Relaxed structures: PtTe5

Films of PtTe5 with (100) faces were cut to different thicknesses. Each has the bulk's composition, and bare surfaces. The in-plane lattice was held at the bulk's, and all atoms relaxed.

PtTe5 (Cmmm), relaxed in r2SCAN:
{"group": "Cmmm", "cell": {"a": 4.039, "b": 15.392, "c": 6.08}, "sites": [["Pt", "2a", 0, 0, 0], ["Te", "2d", 0, 0, 0.5], ["Te", "4i", 0, 0.3853, 0], ["Te", "4j", 0, 0.356, 0.5]]}

PtTe5 (Cmmm), relaxed in PBEsol:
{"group": "Cmmm", "cell": {"a": 4.018, "b": 14.464, "c": 5.969}, "sites": [["Pt", "2a", 0, 0, 0], ["Te", "2d", 0, 0, 0.5], ["Te", "4i", 0, 0.3782, 0], ["Te", "4j", 0, 0.3445, 0.5]]}

The (100) surface of PtTe5 (Cmmm), 4.1 Å film, relaxed in r2SCAN:
12
Lattice="15.3926 0 0 0 6.0795 0 0 0 15.0614" pbc="T T F"
Te 2.731 3.04 6.594
Te 12.661 3.04 6.594
Te 2.436 0 6.72
Te 12.956 0 6.72
Pt 0 0 7.438
Te 0 3.04 7.544
Te 7.696 3.04 7.517
Pt 7.696 0 7.624
Te 5.26 0 8.342
Te 10.133 0 8.342
Te 4.965 3.04 8.467
Te 10.428 3.04 8.467

The (100) surface of PtTe5 (Cmmm), 4.1 Å film, relaxed in PBEsol:
12
Lattice="14.4658 0 0 0 5.969 0 0 0 15.0614" pbc="T T F"
Te 2.815 2.984 6.351
Te 11.651 2.984 6.351
Te 2.459 0 6.472
Te 12.007 0 6.472
Pt 0 0 7.026
Te 0 2.984 7.016
Pt 7.233 0 8.035
Te 7.233 2.984 8.045
Te 4.774 0 8.59
Te 9.692 0 8.59
Te 4.418 2.984 8.711
Te 10.048 2.984 8.711

The (100) surface of PtTe5 (Cmmm), 6.2 Å film, relaxed in r2SCAN:
18
Lattice="15.3926 0 0 0 6.0795 0 0 0 17.1228" pbc="T T F"
Te 2.425 3.04 6.688
Te 7.696 3.04 6.731
Te 12.967 3.04 6.688
Te 2.025 0 6.817
Te 13.368 0 6.817
Pt 7.696 0 6.976
Pt 0 0 8.561
Te 5.706 0 8.561
Te 9.687 0 8.561
Te 0 3.04 8.561
Te 5.159 3.04 8.561
Te 10.234 3.04 8.561
Pt 7.696 0 10.147
Te 2.025 0 10.306
Te 13.368 0 10.306
Te 2.425 3.04 10.434
Te 7.696 3.04 10.391
Te 12.967 3.04 10.434

The (100) surface of PtTe5 (Cmmm), 6.2 Å film, relaxed in PBEsol:
18
Lattice="14.4658 0 0 0 5.969 0 0 0 17.1228" pbc="T T F"
Te 2.31 2.984 6.614
Te 12.156 2.984 6.614
Te 1.938 0 6.751
Te 12.528 0 6.751
Te 7.233 2.984 6.77
Pt 7.233 0 7.014
Pt 0 0 8.561
Te 5.194 0 8.561
Te 9.272 0 8.561
Te 0 2.984 8.561
Te 4.729 2.984 8.561
Te 9.737 2.984 8.561
Pt 7.233 0 10.109
Te 1.938 0 10.372
Te 12.528 0 10.372
Te 7.233 2.984 10.353
Te 2.31 2.984 10.509
Te 12.156 2.984 10.509

The (100) surface of PtTe5 (Cmmm), 8.2 Å film, relaxed in r2SCAN:
24
Lattice="15.3926 0 0 0 6.0795 0 0 0 19.1842" pbc="T T F"
Te 1.916 3.04 6.184
Te 13.477 3.04 6.184
Te 1.649 0 6.339
Te 13.744 0 6.339
Te 7.696 3.04 7.16
Pt 7.696 0 7.255
Te 0 3.04 8.27
Pt 0 0 8.42
Te 5.221 3.04 8.837
Te 10.171 3.04 8.837
Te 5.747 0 8.892
Te 9.646 0 8.892
Te 1.949 0 10.292
Te 13.443 0 10.292
Te 2.475 3.04 10.347
Te 12.918 3.04 10.347
Pt 7.696 0 10.764
Te 7.696 3.04 10.914
Pt 0 0 11.929
Te 0 3.04 12.025
Te 6.047 0 12.845
Te 9.345 0 12.845
Te 5.781 3.04 13
Te 9.612 3.04 13

The (100) surface of PtTe5 (Cmmm), 8.2 Å film, relaxed in PBEsol:
24
Lattice="14.4658 0 0 0 5.969 0 0 0 19.1842" pbc="T T F"
Te 1.801 2.984 6.459
Te 12.665 2.984 6.459
Te 1.627 0 6.671
Te 12.839 0 6.671
Te 7.233 2.984 6.908
Pt 7.233 0 6.98
Te 5.276 0 8.606
Te 9.19 0 8.606
Te 4.744 2.984 8.592
Te 9.722 2.984 8.592
Te 0 2.984 8.718
Pt 0 0 8.754
Pt 7.233 0 10.43
Te 7.233 2.984 10.466
Te 1.957 0 10.578
Te 12.509 0 10.578
Te 2.489 2.984 10.592
Te 11.977 2.984 10.592
Pt 0 0 12.204
Te 0 2.984 12.276
Te 5.606 0 12.513
Te 8.86 0 12.513
Te 5.432 2.984 12.725
Te 9.033 2.984 12.725
